Relaxed structures: WO3

The amount of Nb in WO3 was varied, by putting it in place of one W atom in cells of 32 and 16 atoms. In each cell the atoms and the lattice relaxed.

Nb substituting for W in WO3 (Im-3), 12.5% Nb, relaxed in PBE (VASP):
{"group": "R-3", "cell": {"a": 10.885, "c": 13.333}, "sites": [["Nb", "3a", 0, 0, 0], ["O", "18f", 0.0008, 0.7502, 0.2505], ["O", "18f", 0.0009, 0.2503, 0.2503], ["O", "18f", 0.0831, 0.9167, 0.4168], ["O", "18f", 0.0849, 0.1703, 0.9149], ["W", "3b", 0, 0, 0.5], ["W", "9d", 0, 0.5, 0.5], ["W", "9e", 0, 0.5, 0]]}

Nb substituting for W in WO3 (Im-3), 25% Nb, relaxed in PBE (VASP):
{"group": "Im-3m", "cell": {"a": 7.725}, "sites": [["Nb", "2a", 0, 0, 0], ["O", "12d", 0, 0.25, 0.5], ["O", "12e", 0, 0, 0.2551], ["W", "6b", 0, 0, 0.5]]}
